Relaxed structures: MgZnO2

One point defect at a time was put into MgZnO2: O vacancy (next to 4 Mg and 2 Zn); O vacancy (next to 2 Mg and 4 Zn); Zn vacancy. The perfect cell has 32 atoms. Its lattice was held, and the atoms relaxed.

A neutral O vacancy (next to 4 Mg and 2 Zn) in MgZnO2 (P4/mmm), 32-atom cell, relaxed in r2SCAN (VASP):
{"group": "I4/mmm", "cell": {"a": 8.487, "c": 8.469}, "sites": [["Mg", "8i", 0, 0.2591, 0], ["Mg", "8j", 0, 0.2435, 0.5], ["O", "2b", 0, 0, 0.5], ["O", "4c", 0, 0.5, 0], ["O", "8h", 0.25, 0.25, 0.5], ["O", "16n", 0, 0.2508, 0.2488], ["Zn", "4d", 0, 0.5, 0.25], ["Zn", "4e", 0, 0, 0.2213], ["Zn", "8f", 0.25, 0.25, 0.25]]}

A neutral O vacancy (next to 2 Mg and 4 Zn) in MgZnO2 (P4/mmm), 32-atom cell, relaxed in r2SCAN (VASP):
{"group": "I4/mmm", "cell": {"a": 8.487, "c": 8.469}, "sites": [["Mg", "4d", 0, 0.5, 0.25], ["Mg", "4e", 0, 0, 0.2616], ["Mg", "8f", 0.25, 0.25, 0.25], ["O", "2b", 0, 0, 0.5], ["O", "4c", 0, 0.5, 0], ["O", "8h", 0.2487, 0.2487, 0.5], ["O", "16n", 0, 0.2487, 0.2491], ["Zn", "8i", 0, 0.2328, 0], ["Zn", "8j", 0, 0.2552, 0.5]]}

A neutral O vacancy (next to 2 Mg and 4 Zn) in MgZnO2 (P4/mmm), 32-atom cell, relaxed in PBEsol (VASP):
{"group": "I4/mmm", "cell": {"a": 8.496, "c": 8.477}, "sites": [["Mg", "4d", 0, 0.5, 0.25], ["Mg", "4e", 0, 0, 0.261], ["Mg", "8f", 0.25, 0.25, 0.25], ["O", "2b", 0, 0, 0.5], ["O", "4c", 0, 0.5, 0], ["O", "8h", 0.2482, 0.2482, 0.5], ["O", "16n", 0, 0.2486, 0.2487], ["Zn", "8i", 0, 0.2331, 0], ["Zn", "8j", 0, 0.2548, 0.5]]}

A neutral Zn vacancy in MgZnO2 (P4/mmm), 32-atom cell, spin-polarized, relaxed in r2SCAN (VASP):
{"group": "I4/mmm", "cell": {"a": 8.487, "c": 8.469}, "sites": [["Mg", "16n", 0, 0.2462, 0.2471], ["O", "4d", 0, 0.5, 0.25], ["O", "4e", 0, 0, 0.2664], ["O", "8f", 0.25, 0.25, 0.25], ["O", "8i", 0, 0.2655, 0], ["O", "8j", 0, 0.2508, 0.5], ["Zn", "2b", 0, 0, 0.5], ["Zn", "4c", 0, 0.5, 0], ["Zn", "8h", 0.2447, 0.2447, 0]]}
